Relaxed structures: TiSiC2

A uniaxial stress strained TiSiC2 along [1-100]. Positive strain is tensile. Indices refer to the conventional cell of the ordered crystal (R3m). The atoms and the rest of the lattice relaxed, so that the only stress is the imposed one.

TiSiC2 (R3m), -1% uniaxial strain along [1-100], relaxed in PBEsol (Quantum ESPRESSO):
{"group": "Cm", "cell": {"a": 5.433, "b": 3.177, "c": 5.63, "beta": 108.52}, "sites": [["C", "2a", 0.0064, 0.5, 0.5195], ["C", "2a", 0.4955, 0.5, 0.9837], ["Si", "2a", 0.1255, 0.5, 0.8754], ["Ti", "2a", 0.1227, 0, 0.3713]]}

TiSiC2 (R3m), +1% uniaxial strain along [1-100], relaxed in PBEsol (Quantum ESPRESSO):
{"group": "Cm", "cell": {"a": 5.542, "b": 3.16, "c": 5.636, "beta": 109.37}, "sites": [["C", "2a", 0.0062, 0.5, 0.5183], ["C", "2a", 0.4938, 0.5, 0.9837], ["Si", "2a", 0.1249, 0.5, 0.8756], ["Ti", "2a", 0.1251, 0, 0.3724]]}

TiSiC2 (R3m), +2% uniaxial strain along [1-100], relaxed in PBEsol (Quantum ESPRESSO):
{"group": "Cm", "cell": {"a": 5.597, "b": 3.152, "c": 5.638, "beta": 109.78}, "sites": [["C", "2a", 0.0062, 0.5, 0.5176], ["C", "2a", 0.4931, 0.5, 0.9837], ["Si", "2a", 0.1245, 0.5, 0.8757], ["Ti", "2a", 0.1263, 0, 0.373]]}

TiSiC2 (R3m), +2% uniaxial strain along [1-100], other dimensions held, relaxed in PBEsol (Quantum ESPRESSO):
{"group": "Cm", "cell": {"a": 5.597, "b": 3.168, "c": 5.645, "beta": 109.3}, "sites": [["C", "2a", 0.0065, 0.5, 0.5177], ["C", "2a", 0.4925, 0.5, 0.9838], ["Si", "2a", 0.1243, 0.5, 0.8755], ["Ti", "2a", 0.1267, 0, 0.373]]}
